Relaxed structures: Ag2MgHgAs2S6

A uniaxial stress strained Ag2MgHgAs2S6 along [100]. Positive strain is tensile. Indices refer to the conventional cell of the ordered crystal (P1). The atoms and the rest of the lattice relaxed, so that the only stress is the imposed one.

Ag2MgHgAs2S6 (P1), -1.5% uniaxial strain along [100], relaxed in r2SCAN (VASP):
12
Lattice="3.1108 0.0007 -5.8014 -6.4558 0.0516 0.0331 1.8064 7.0808 2.7119" pbc="T T T"
Ag 4.199 5.37 -3.692
Hg 0.54 2.061 -3.42
S 3.091 3.126 -3.281
As 1.071 5.549 -1.687
S 2.988 6.856 -1.615
As -2.607 2.127 -1.392
S -0.525 2.985 -1.379
S 0.027 6.486 0.058
S -3.385 3.498 0.283
Mg -2.284 5.722 0.256
Ag -5.716 1.823 0.555
S -3.152 6.633 2.435

Ag2MgHgAs2S6 (P1), -1.5% uniaxial strain along [100], relaxed in PBEsol (VASP):
12
Lattice="3.052 0.0166 -5.7455 -6.382 -0.0264 0.0068 1.8804 6.8212 2.7244" pbc="T T T"
Ag 4.248 5.214 -3.652
Hg 0.52 2.001 -3.355
S 3.031 3.044 -3.236
As 1.192 5.257 -1.634
S 3.097 6.594 -1.613
As -2.605 1.932 -1.365
S -0.564 2.929 -1.32
S 0.164 6.301 0.087
Mg -2.097 5.386 0.233
S -3.446 3.308 0.309
Ag -5.68 1.696 0.512
S -2.984 6.317 2.414

Ag2MgHgAs2S6 (P1), -0.75% uniaxial strain along [100], relaxed in r2SCAN (VASP):
12
Lattice="3.1318 -0.0109 -5.7841 -6.5051 0.0661 0.0304 1.8077 7.0626 2.7106" pbc="T T T"
Ag 4.223 5.355 -3.671
Hg 0.548 2.054 -3.398
S 3.109 3.105 -3.268
As 1.061 5.531 -1.678
S 2.986 6.833 -1.605
As -2.627 2.12 -1.386
S -0.544 2.981 -1.373
S 0.009 6.468 0.063
S -3.411 3.491 0.285
Mg -2.312 5.715 0.251
Ag -5.759 1.837 0.547
S -3.186 6.628 2.428

Ag2MgHgAs2S6 (P1), -0.75% uniaxial strain along [100], relaxed in PBEsol (VASP):
12
Lattice="3.0719 0.0056 -5.7254 -6.4306 -0.013 0.0031 1.8818 6.8045 2.7222" pbc="T T T"
Ag 4.272 5.196 -3.628
Hg 0.527 1.997 -3.332
S 3.048 3.023 -3.219
As 1.183 5.242 -1.625
S 3.094 6.575 -1.604
As -2.626 1.924 -1.356
S -0.584 2.926 -1.311
S 0.148 6.282 0.093
Mg -2.123 5.38 0.223
S -3.474 3.304 0.311
Ag -5.722 1.708 0.502
S -3.019 6.313 2.403

Ag2MgHgAs2S6 (P1), +0.75% uniaxial strain along [100], relaxed in r2SCAN (VASP):
12
Lattice="3.1743 -0.0339 -5.7509 -6.6037 0.095 0.0257 1.8108 7.0278 2.708" pbc="T T T"
Ag 4.271 5.328 -3.63
Hg 0.562 2.041 -3.357
S 3.146 3.067 -3.242
As 1.04 5.497 -1.659
S 2.982 6.787 -1.584
As -2.668 2.108 -1.376
S -0.58 2.972 -1.362
S -0.024 6.434 0.073
Mg -2.366 5.704 0.241
S -3.462 3.479 0.288
Ag -5.845 1.864 0.531
S -3.255 6.618 2.414

Ag2MgHgAs2S6 (P1), +0.75% uniaxial strain along [100], relaxed in PBEsol (VASP):
12
Lattice="3.1124 -0.0164 -5.6855 -6.5277 0.0151 -0.0036 1.8834 6.7724 2.7168" pbc="T T T"
Ag 4.32 5.163 -3.58
Hg 0.541 1.992 -3.287
S 3.082 2.981 -3.187
As 1.162 5.215 -1.608
S 3.086 6.537 -1.585
As -2.668 1.91 -1.339
S -0.623 2.918 -1.294
S 0.116 6.248 0.106
Mg -2.178 5.371 0.203
S -3.53 3.296 0.314
Ag -5.805 1.734 0.484
S -3.091 6.306 2.382

Ag2MgHgAs2S6 (P1), +1.5% uniaxial strain along [100], relaxed in r2SCAN (VASP):
12
Lattice="3.1957 -0.0454 -5.7349 -6.653 0.1098 0.0233 1.8123 7.0112 2.7068" pbc="T T T"
Ag 4.295 5.315 -3.61
Hg 0.569 2.034 -3.337
S 3.165 3.048 -3.23
As 1.029 5.481 -1.649
S 2.98 6.764 -1.573
As -2.688 2.102 -1.372
S -0.598 2.968 -1.357
S -0.041 6.417 0.079
Mg -2.393 5.699 0.236
S -3.487 3.474 0.289
Ag -5.888 1.878 0.524
S -3.29 6.614 2.408

Ag2MgHgAs2S6 (P1), +1.5% uniaxial strain along [100], relaxed in PBEsol (VASP):
12
Lattice="3.1325 -0.029 -5.6667 -6.5763 0.0311 -0.0073 1.8826 6.7584 2.7157" pbc="T T T"
Ag 4.339 5.149 -3.556
Hg 0.55 1.988 -3.266
S 3.1 2.959 -3.171
As 1.148 5.202 -1.599
S 3.079 6.518 -1.574
As -2.689 1.904 -1.332
S -0.641 2.913 -1.288
S 0.097 6.232 0.113
Mg -2.209 5.37 0.196
S -3.556 3.293 0.315
Ag -5.845 1.751 0.475
S -3.13 6.307 2.374

Ag2MgHgAs2S6 (P1), +1.5% uniaxial strain along [100], other dimensions held, relaxed in r2SCAN (VASP):
12
Lattice="3.1998 -0.0232 -5.7678 -6.6527 0.0809 0.0283 1.8387 7.0443 2.71" pbc="T T T"
Ag 4.309 5.368 -3.633
Hg 0.587 2.055 -3.381
S 3.186 3.083 -3.256
As 1.046 5.51 -1.661
S 2.997 6.793 -1.581
As -2.666 2.109 -1.39
S -0.572 2.969 -1.381
S -0.026 6.433 0.074
Mg -2.379 5.712 0.246
S -3.461 3.476 0.281
Ag -5.876 1.868 0.528
S -3.273 6.622 2.426

Ag2MgHgAs2S6 (P1), +1.5% uniaxial strain along [100], other dimensions held, relaxed in PBEsol (VASP):
12
Lattice="3.1388 -0.0057 -5.7054 -6.5763 0.0014 0 1.9103 6.7883 2.7195" pbc="T T T"
Ag 4.357 5.203 -3.584
Hg 0.573 2.004 -3.314
S 3.124 2.997 -3.204
As 1.162 5.225 -1.613
S 3.095 6.539 -1.585
As -2.663 1.911 -1.356
S -0.61 2.908 -1.318
S 0.11 6.241 0.108
Mg -2.201 5.387 0.216
S -3.526 3.29 0.305
Ag -5.822 1.751 0.482
S -3.117 6.313 2.399
